Relaxed structures: CoNiCu

A uniaxial stress strained CoNiCu along [11-20]. Positive strain is tensile. The atoms and the rest of the lattice relaxed, so that the only stress is the imposed one.

CoNiCu (P3m1), -0.8% uniaxial strain along [11-20], spin-polarized, relaxed in PBE (VASP):
{"group": "Cm", "cell": {"a": 4.351, "b": 2.483, "c": 6.219, "beta": 90.32}, "sites": [["Co", "2a", 0.1667, 0.5, 0.6598], ["Cu", "2a", 0.4999, 0.5, 0.0006], ["Ni", "2a", 0.3333, 0, 0.3396]]}

CoNiCu (P3m1), -1.6% uniaxial strain along [11-20], spin-polarized, relaxed in PBE (VASP):
{"group": "Cm", "cell": {"a": 4.366, "b": 2.463, "c": 6.227, "beta": 90.63}, "sites": [["Co", "2a", 0.1668, 0.5, 0.6598], ["Cu", "2a", 0.4999, 0.5, 0.0006], ["Ni", "2a", 0.3333, 0, 0.3396]]}

CoNiCu (P3m1), -2.4% uniaxial strain along [11-20], spin-polarized, relaxed in PBE (VASP):
{"group": "Cm", "cell": {"a": 4.381, "b": 2.443, "c": 6.235, "beta": 90.95}, "sites": [["Co", "2a", 0.1668, 0.5, 0.6598], ["Cu", "2a", 0.4999, 0.5, 0.0006], ["Ni", "2a", 0.3333, 0, 0.3396]]}

CoNiCu (P3m1), -2.4% uniaxial strain along [11-20], other dimensions held, spin-polarized, relaxed in PBE (VASP):
{"group": "Cm", "cell": {"a": 4.336, "b": 2.443, "c": 6.211, "beta": 90.0}, "sites": [["Co", "2a", 0.1661, 0.5, 0.6601], ["Cu", "2a", 0.4997, 0.5, 0.0006], ["Ni", "2a", 0.3342, 0, 0.3393]]}
